Magnetic moments of KPtCoF5 (Imma)

The starting structure is that of CsPdNiF5 (Imma), with Ni replaced by Co, Cs replaced by K, and Pd replaced by Pt.

Method
VASP relaxed the atoms and the lattice in PBE+U, with PBE PAW potentials (F, K_sv, Co, Pt), a 520 eV cutoff, Gaussian smearing of 0.05 eV, U = 3.32 eV on Co d and 5×5×5 k-points along the computed cell's own vectors. r2SCAN was run once at that geometry, with no U, from the same starting spins. The spins are collinear and spin–orbit coupling is left out, so no moment has an orbital part. An atom's moment is the part within a sphere round it, so the atoms' moments needn't add up to the cell's. In a test, such moments on V to Ni lay typically 0.2 to 0.4 μB from measured ordered moments. In a test, a search of spin orders like the one below ended with antiparallel spins for three in four known antiferromagnets, and with parallel ones for seven in eight ferromagnets.

Computing times, on virtual CPUs of a shared Intel Xeon server
Method | k-points | Work | Runs | Total CPU time
PBE+U (VASP) | 5×5×5 | 1 cell of 16 atoms, relaxed | 6 | 4.3 h
r2SCAN (VASP) | 5×5×5 | 1 cell of 16 atoms, fixed geometry | 1 | 2.1 h
A total includes any relaxation, mostly from another method's geometry, and further runs for band edges, spin states, other properties or references, whose cells and meshes can differ.

The PBE+U formation energy is against the pure elements, each relaxed by the same method but with no U on Co. It includes the fitted corrections of Wang et al. (2021) that the Materials Project uses: −0.462 eV for each F and −1.638 eV for each Co. In a test on known compounds, such values lay typically 0.05 eV per atom from measured enthalpies, and over 0.18 in one case of ten. It doesn't show whether the crystal is stable against other compounds.

Structure
The crystal is orthorhombic (Imma). Its 16-atom cell in POSCAR format:
KPtCoF5
1.0
-3.1444 3.7324 5.3783
3.1444 -3.7324 5.3783
3.1444 3.7324 -5.3783
F K Co Pt
10 2 2 2
Direct
0.9415 0.6285 0.805
0.0585 0.8635 0.687
0.6765 0.3715 0.813
0.3235 0.1365 0.695
0.0585 0.3715 0.195
0.9415 0.1365 0.313
0.3176 0.0676 0.25
0.6824 0.9324 0.75
0.6765 0.8635 0.305
0.3235 0.6285 0.187
0.3345 0.5845 0.75
0.6655 0.4155 0.25
0.5 0 0.5
0 0 0
0 0 0.5
0 0.5 0

Spin moments in μB, in the same order of atoms:
PBE+U: −0.02 −0.02 0.02 0.02 −0.02 −0.02 0.00 0.00 0.02 0.02 0.00 0.00 2.77 −2.77 0.00 0.00
r2SCAN: −0.03 −0.03 0.03 0.03 −0.03 −0.03 0.00 0.00 0.03 0.03 0.00 0.00 2.74 −2.74 0.00 0.00

Results
Property | Method and value
Net spin moment of the 16-atom cell | PBE+U gives 0.00 μB, r2SCAN gives 0.00 μB
Formation energy | PBE+U gives −2.178 eV/atom
Volume | PBE+U gives 15.78 Å³ per atom

In PBE+U the state given has antiparallel spins that cancel, and a gap at the computed k-points. Its spins started with sizes of 4 μB on Co. The crystal was first relaxed from a start with parallel spins, and one other pattern of signs was then tried at that geometry. That lay 9 meV per atom of Co below the first state, so it was relaxed in its turn and is the one given. The first had parallel spins, with a net moment of 6.00 μB for this cell. So small a difference leaves the true order open. The relaxation kept the symmetry of the atoms and their starting spins. Any distortions of under 0.02 Å were then averaged out.